Relaxed structures: Pb4S2SeTe

Biaxial strain was applied to Pb4S2SeTe in the (001) plane. Positive strain is tensile. Indices refer to the conventional cell of the ordered crystal (P2/m). On the hexagonal axes of the simpler crystal in which Se and Te aren't told apart, (001) is of the type {0001}. The atoms and the rest of the lattice relaxed, so that the only stress is the imposed one.

Pb4S2SeTe (P2/m), relaxed in revTPSS (VASP):
{"group": "P2/m", "cell": {"a": 7.502, "b": 4.34, "c": 7.513, "beta": 109.54}, "sites": [["Pb", "2m", 0.2712, 0, 0.2641], ["Pb", "2n", 0.265, 0.5, 0.7482], ["S", "1d", 0.5, 0, 0], ["S", "1h", 0.5, 0.5, 0.5], ["Se", "1c", 0, 0, 0.5], ["Te", "1b", 0, 0.5, 0]]}

Pb4S2SeTe (P2/m), relaxed in optB88-vdW (SIESTA):
{"group": "P2/m", "cell": {"a": 7.617, "b": 4.397, "c": 7.622, "beta": 109.47}, "sites": [["Pb", "2m", 0.2632, 0, 0.2701], ["Pb", "2n", 0.2517, 0.5, 0.7358], ["S", "1c", 0, 0, 0.5], ["S", "1h", 0.5, 0.5, 0.5], ["Se", "1d", 0.5, 0, 0], ["Te", "1b", 0, 0.5, 0]]}

Pb4S2SeTe (P2/m), -0.5% biaxial strain in the (001) plane, relaxed in PBE (VASP):
{"group": "P2/m", "cell": {"a": 7.555, "b": 4.363, "c": 7.63, "beta": 109.3}, "sites": [["Pb", "2m", 0.2634, 0, 0.2704], ["Pb", "2n", 0.2518, 0.5, 0.7358], ["S", "1c", 0, 0, 0.5], ["S", "1h", 0.5, 0.5, 0.5], ["Se", "1d", 0.5, 0, 0], ["Te", "1b", 0, 0.5, 0]]}

Pb4S2SeTe (P2/m), -0.5% biaxial strain in the (001) plane, relaxed in optB88-vdW (SIESTA):
{"group": "P2/m", "cell": {"a": 7.579, "b": 4.375, "c": 7.654, "beta": 109.29}, "sites": [["Pb", "2m", 0.263, 0, 0.2703], ["Pb", "2n", 0.2517, 0.5, 0.7361], ["S", "1c", 0, 0, 0.5], ["S", "1h", 0.5, 0.5, 0.5], ["Se", "1d", 0.5, 0, 0], ["Te", "1b", 0, 0.5, 0]]}

Pb4S2SeTe (P2/m), -1% biaxial strain in the (001) plane, relaxed in PBE (VASP):
{"group": "P2/m", "cell": {"a": 7.517, "b": 4.341, "c": 7.66, "beta": 109.12}, "sites": [["Pb", "2m", 0.2633, 0, 0.2704], ["Pb", "2n", 0.2519, 0.5, 0.736], ["S", "1c", 0, 0, 0.5], ["S", "1h", 0.5, 0.5, 0.5], ["Se", "1d", 0.5, 0, 0], ["Te", "1b", 0, 0.5, 0]]}

Pb4S2SeTe (P2/m), -1% biaxial strain in the (001) plane, relaxed in optB88-vdW (SIESTA):
{"group": "P2/m", "cell": {"a": 7.541, "b": 4.353, "c": 7.686, "beta": 109.12}, "sites": [["Pb", "2m", 0.263, 0, 0.2702], ["Pb", "2n", 0.2519, 0.5, 0.7362], ["S", "1c", 0, 0, 0.5], ["S", "1h", 0.5, 0.5, 0.5], ["Se", "1d", 0.5, 0, 0], ["Te", "1b", 0, 0.5, 0]]}

Pb4S2SeTe (P2/m), -1.5% biaxial strain in the (001) plane, relaxed in PBE (VASP):
{"group": "P2/m", "cell": {"a": 7.479, "b": 4.319, "c": 7.69, "beta": 108.94}, "sites": [["Pb", "2m", 0.2633, 0, 0.2704], ["Pb", "2n", 0.252, 0.5, 0.7363], ["S", "1c", 0, 0, 0.5], ["S", "1h", 0.5, 0.5, 0.5], ["Se", "1d", 0.5, 0, 0], ["Te", "1b", 0, 0.5, 0]]}

Pb4S2SeTe (P2/m), -1.5% biaxial strain in the (001) plane, relaxed in revTPSS (VASP):
{"group": "P2/m", "cell": {"a": 7.395, "b": 4.279, "c": 7.606, "beta": 109.0}, "sites": [["Pb", "2m", 0.2638, 0, 0.271], ["Pb", "2n", 0.2523, 0.5, 0.7358], ["S", "1c", 0, 0, 0.5], ["S", "1h", 0.5, 0.5, 0.5], ["Se", "1d", 0.5, 0, 0], ["Te", "1b", 0, 0.5, 0]]}

Pb4S2SeTe (P2/m), -1.5% biaxial strain in the (001) plane, relaxed in optB88-vdW (SIESTA):
{"group": "P2/m", "cell": {"a": 7.503, "b": 4.331, "c": 7.717, "beta": 108.93}, "sites": [["Pb", "2m", 0.2631, 0, 0.2702], ["Pb", "2n", 0.2519, 0.5, 0.7363], ["S", "1c", 0, 0, 0.5], ["S", "1h", 0.5, 0.5, 0.5], ["Se", "1d", 0.5, 0, 0], ["Te", "1b", 0, 0.5, 0]]}

Pb4S2SeTe (P2/m), -1.5% biaxial strain in the (001) plane, other dimensions held, relaxed in PBE (VASP):
{"group": "P2/m", "cell": {"a": 7.479, "b": 4.319, "c": 7.588, "beta": 109.21}, "sites": [["Pb", "2m", 0.2635, 0, 0.2706], ["Pb", "2n", 0.2518, 0.5, 0.7357], ["S", "1c", 0, 0, 0.5], ["S", "1h", 0.5, 0.5, 0.5], ["Se", "1d", 0.5, 0, 0], ["Te", "1b", 0, 0.5, 0]]}

Pb4S2SeTe (P2/m), -1.5% biaxial strain in the (001) plane, other dimensions held, relaxed in optB88-vdW (SIESTA):
{"group": "P2/m", "cell": {"a": 7.503, "b": 4.331, "c": 7.609, "beta": 109.18}, "sites": [["Pb", "2m", 0.2633, 0, 0.2702], ["Pb", "2n", 0.2518, 0.5, 0.7359], ["S", "1c", 0, 0, 0.5], ["S", "1h", 0.5, 0.5, 0.5], ["Se", "1d", 0.5, 0, 0], ["Te", "1b", 0, 0.5, 0]]}
